Relaxed structures from a DFT study of Al on In's site in In2O3 (Ia-3)

They can include metastable forms and reference structures, such as a clean host or a free molecule. Learned potentials proposed many of the starting structures, and made any amorphous part.

A periodic cell (AlIn31O48, charge +1, net moment 1 μB), relaxed in HSE06:
80
Lattice="0 0 -10.1568 0 10.1568 0 10.1568 0 0" pbc="T T T"
Al 10.09 0.032 -10.078
In 7.651 2.161 -10.136
In 2.531 2.851 -10.143
In 2.545 7.998 -10.117
O 8.84 8.9 -9.325
O 3.673 1.353 -9.207
O 6.525 3.731 -9.191
O 1.422 6.458 -9.204
O 9.329 1.323 -8.882
O 1.264 9.324 -8.853
O 0.976 3.672 -8.821
O 8.82 6.093 -8.761
O 6.059 6.524 -8.828
O 4.086 8.761 -8.802
O 6.458 0.972 -8.737
O 3.738 4.112 -8.744
In 5.095 2.554 -7.964
In 0.02 7.661 -8.004
In 8.001 10.146 -7.652
In 2.854 0.02 -7.636
In 2.209 5.09 -7.618
In 7.285 5.094 -7.631
In 0.021 2.521 -7.298
In 5.075 7.623 -7.276
O 1.355 0.964 -6.463
O 8.829 4.102 -6.531
O 3.741 6.059 -6.504
O 9.197 8.739 -6.455
O 6.433 9.188 -6.527
O 4.113 1.424 -6.441
O 6.059 3.665 -6.428
O 0.98 6.526 -6.432
O 8.747 1.349 -6.094
O 1.43 3.736 -6.065
O 6.501 6.423 -6.062
O 3.634 8.829 -6.05
In 5.097 0.01 -5.097
In 10.152 0.012 -5.083
In 2.561 2.218 -5.09
In 7.622 2.882 -5.102
In 0.004 5.066 -5.097
In 5.084 5.082 -5.086
In 2.547 7.275 -5.07
In 7.6 7.964 -5.101
O 6.53 1.338 -4.103
O 3.665 3.742 -4.107
O 8.723 6.412 -4.13
O 1.42 8.813 -4.011
O 3.756 0.994 -3.661
O 0.978 1.427 -3.704
O 9.186 3.634 -3.735
O 6.427 4.111 -3.666
O 4.1 6.493 -3.736
O 6.045 8.74 -3.733
O 8.807 9.195 -3.691
O 1.333 6.045 -3.647
In 5.109 2.552 -2.883
In 10.113 7.611 -2.945
In 2.22 0.057 -2.569
In 7.965 5.067 -2.554
In 2.877 5.056 -2.537
In 7.291 10.144 -2.516
In 10.103 2.471 -2.169
In 5.067 7.605 -2.206
O 1.346 3.994 -1.419
O 6.452 6.056 -1.425
O 9.249 6.522 -1.356
O 3.642 9.181 -1.415
O 8.875 0.835 -1.291
O 6.081 1.415 -1.346
O 4.104 3.643 -1.338
O 0.705 8.865 -1.197
O 8.737 3.713 -0.975
O 3.641 6.432 -0.972
O 6.448 8.806 -0.966
O 1.295 1.131 -0.85
In 5.08 0.011 -0.001
In 0.007 5.067 -0.004
In 5.091 5.081 -0.004
In 7.637 7.309 -0.013

A periodic cell (AlIn31O48, charge +2), relaxed in DD-RSH-CAM:
80
Lattice="0 0 -10.1568 0 10.1568 0 10.1568 0 0" pbc="T T T"
In 0.029 5.079 -10.152
In 5.117 0.023 -10.129
In 2.555 2.878 -10.118
In 5.12 5.068 -10.142
In 7.621 2.233 -10.034
In 2.714 7.909 -9.993
Al 0.034 0.073 -9.945
O 3.728 1.352 -9.184
O 1.442 6.481 -9.181
O 8.847 8.899 -9.24
O 6.516 3.755 -9.14
O 1.322 9.307 -8.985
O 9.307 1.337 -8.944
O 0.974 3.703 -8.792
O 8.827 6.077 -8.783
O 6.072 6.52 -8.804
O 6.473 0.99 -8.706
O 3.737 4.107 -8.725
O 4.144 8.78 -8.741
In 0.009 7.638 -8.002
In 5.079 2.563 -7.917
In 2.881 0.031 -7.625
In 2.209 5.081 -7.582
In 7.29 5.106 -7.603
In 7.988 10.12 -7.627
In 0.024 2.536 -7.288
In 5.079 7.599 -7.231
O 1.348 0.941 -6.49
O 8.823 4.1 -6.511
O 3.734 6.055 -6.466
O 9.217 8.74 -6.468
O 6.418 9.172 -6.494
O 4.094 1.412 -6.412
O 6.064 3.661 -6.408
O 0.98 6.511 -6.434
O 8.761 1.352 -6.118
O 1.424 3.71 -6.05
O 6.485 6.407 -6.049
O 3.608 8.817 -6.029
In 10.149 0.003 -5.087
In 2.564 2.202 -5.069
In 7.626 2.87 -5.092
In 0.009 5.063 -5.094
In 5.078 5.058 -5.068
In 7.587 7.944 -5.133
In 5.052 10.147 -5.071
In 2.524 7.273 -5.04
O 6.501 1.32 -4.107
O 3.677 3.721 -4.09
O 8.705 6.396 -4.14
O 1.375 8.803 -3.917
O 8.724 9.172 -3.805
O 0.986 1.433 -3.713
O 9.204 3.645 -3.719
O 6.442 4.082 -3.661
O 1.33 6.046 -3.663
O 4.092 6.469 -3.708
O 5.989 8.711 -3.724
O 3.745 0.984 -3.605
In 10.028 7.602 -2.987
In 5.127 2.537 -2.871
In 7.973 5.043 -2.555
In 7.23 10.064 -2.594
In 2.155 0.11 -2.485
In 2.903 5.058 -2.545
In 0.1 2.575 -2.182
In 5.072 7.567 -2.191
O 9.142 0.411 -1.51
O 10.112 9.468 -1.478
O 1.391 4.108 -1.39
O 6.494 6.039 -1.4
O 9.259 6.483 -1.372
O 6.266 1.39 -1.333
O 4.149 3.627 -1.326
O 3.53 9.158 -1.344
O 8.789 3.578 -0.983
O 6.412 8.791 -0.966
O 3.714 6.408 -0.946
O 1.316 1.327 -0.802
In 7.654 7.311 -0.004

A periodic cell (AlIn31O48), relaxed in DD-RSH-CAM:
80
Lattice="0 0 -10.1568 0 10.1568 0 10.1568 0 0" pbc="T T T"
In 7.667 2.137 -10.137
In 2.511 2.856 -10.143
O 8.859 8.888 -9.337
O 3.694 1.358 -9.194
O 6.516 3.717 -9.185
O 1.414 6.466 -9.196
O 9.334 1.296 -8.891
O 1.267 9.334 -8.862
O 0.964 3.695 -8.801
O 8.809 6.092 -8.755
O 6.058 6.51 -8.822
O 4.063 8.752 -8.813
O 6.466 0.962 -8.744
O 3.725 4.107 -8.743
In 5.093 2.545 -7.964
In 0.021 7.668 -8.022
In 8.018 10.134 -7.671
In 2.856 0.017 -7.647
In 2.194 5.094 -7.614
In 7.279 5.088 -7.628
In 0.016 2.511 -7.302
In 5.067 7.625 -7.283
O 1.357 0.965 -6.464
O 8.818 4.097 -6.513
O 3.731 6.058 -6.493
O 9.193 8.741 -6.469
O 6.438 9.182 -6.519
O 4.107 1.416 -6.433
O 6.057 3.666 -6.427
O 0.973 6.516 -6.442
O 8.751 1.346 -6.095
O 1.415 3.727 -6.052
O 6.49 6.424 -6.061
O 3.645 8.819 -6.062
In 5.077 0 -5.081
In 10.155 0 -5.081
In 2.544 2.194 -5.065
In 7.624 2.876 -5.091
In 5.077 5.078 -5.081
In 10.155 5.078 -5.081
In 2.53 7.28 -5.071
In 7.611 7.962 -5.096
O 6.509 1.337 -4.1
O 3.665 3.732 -4.101
O 8.739 6.429 -4.11
O 1.403 8.81 -4.067
O 0.961 1.415 -3.692
O 9.182 3.64 -3.72
O 6.423 4.098 -3.669
O 4.097 6.49 -3.735
O 6.048 8.74 -3.729
O 8.797 9.191 -3.697
O 3.716 0.974 -3.643
O 1.336 6.059 -3.649
In 5.087 2.531 -2.879
In 10.139 7.645 -2.859
In 2.136 0.022 -2.49
In 2.875 5.068 -2.534
In 7.96 5.062 -2.548
In 7.299 10.14 -2.514
In 5.061 7.611 -2.197
In 10.133 2.488 -2.14
O 1.345 4.064 -1.407
O 6.429 6.049 -1.419
O 9.19 6.461 -1.361
O 3.689 9.194 -1.418
O 8.887 0.822 -1.299
O 6.091 1.404 -1.349
O 4.096 3.646 -1.34
O 0.821 8.86 -1.271
O 8.741 3.69 -0.965
O 3.639 6.439 -0.977
O 6.46 8.799 -0.968
O 1.296 1.268 -0.824
Al -0.001 0 -0.002
In 5.077 0 -0.003
In -0.001 5.078 -0.003
In 5.077 5.078 -0.003
In 7.644 7.3 -0.019
In 2.487 8.019 -0.025

A periodic cell (AlIn31O48, charge +1, net moment 1 μB), relaxed in DD-RSH-CAM:
80
Lattice="0 0 -10.1568 0 10.1568 0 10.1568 0 0" pbc="T T T"
Al 10.094 0.052 -10.073
In 7.649 2.16 -10.144
In 2.526 2.853 -10.147
In 2.574 7.988 -10.09
O 8.853 8.904 -9.319
O 3.682 1.359 -9.205
O 6.517 3.727 -9.19
O 1.42 6.468 -9.203
O 9.334 1.312 -8.877
O 1.285 9.319 -8.853
O 0.975 3.684 -8.818
O 3.731 4.109 -8.751
O 8.819 6.103 -8.773
O 6.06 6.516 -8.822
O 4.094 8.77 -8.791
O 6.468 0.975 -8.746
In 5.096 2.557 -7.97
In 0.024 7.671 -8.009
In 8.007 10.147 -7.651
In 2.86 0.024 -7.631
In 2.204 5.093 -7.62
In 7.286 5.097 -7.635
In 0.022 2.521 -7.301
In 5.079 7.621 -7.27
O 1.361 0.966 -6.458
O 8.824 4.1 -6.527
O 3.734 6.063 -6.496
O 9.2 8.752 -6.458
O 6.437 9.189 -6.514
O 4.114 1.419 -6.448
O 6.064 3.674 -6.435
O 0.981 6.52 -6.438
O 8.759 1.353 -6.093
O 1.422 3.728 -6.076
O 6.492 6.432 -6.065
O 3.643 8.823 -6.042
In 5.098 0.011 -5.094
In 10.154 0.016 -5.076
In 2.563 2.219 -5.097
In 7.626 2.884 -5.1
In 0.004 5.056 -5.106
In 5.085 5.082 -5.088
In 2.545 7.275 -5.068
In 7.597 7.97 -5.105
O 6.523 1.343 -4.105
O 3.673 3.738 -4.112
O 8.721 6.406 -4.144
O 1.412 8.812 -3.968
O 3.757 1.003 -3.675
O 0.981 1.429 -3.707
O 9.185 3.639 -3.729
O 6.431 4.107 -3.676
O 1.338 6.036 -3.672
O 4.097 6.487 -3.728
O 6.045 8.747 -3.724
O 8.799 9.184 -3.701
In 10.095 7.577 -2.978
In 5.111 2.555 -2.889
In 2.232 0.096 -2.562
In 7.966 5.054 -2.551
In 2.882 5.056 -2.538
In 7.289 10.142 -2.515
In 10.117 2.472 -2.154
In 5.068 7.602 -2.2
O 6.073 1.405 -1.354
O 1.356 4.01 -1.411
O 6.46 6.055 -1.418
O 9.238 6.501 -1.376
O 3.611 9.178 -1.4
O 8.853 0.852 -1.283
O 4.108 3.653 -1.349
O 0.621 8.791 -1.159
O 8.748 3.705 -0.972
O 3.662 6.435 -0.969
O 6.434 8.801 -0.966
O 1.282 1.138 -0.872
In 5.081 0.017 0.001
In 0.007 5.074 -0.01
In 5.093 5.078 -0.004
In 7.642 7.309 -0.02
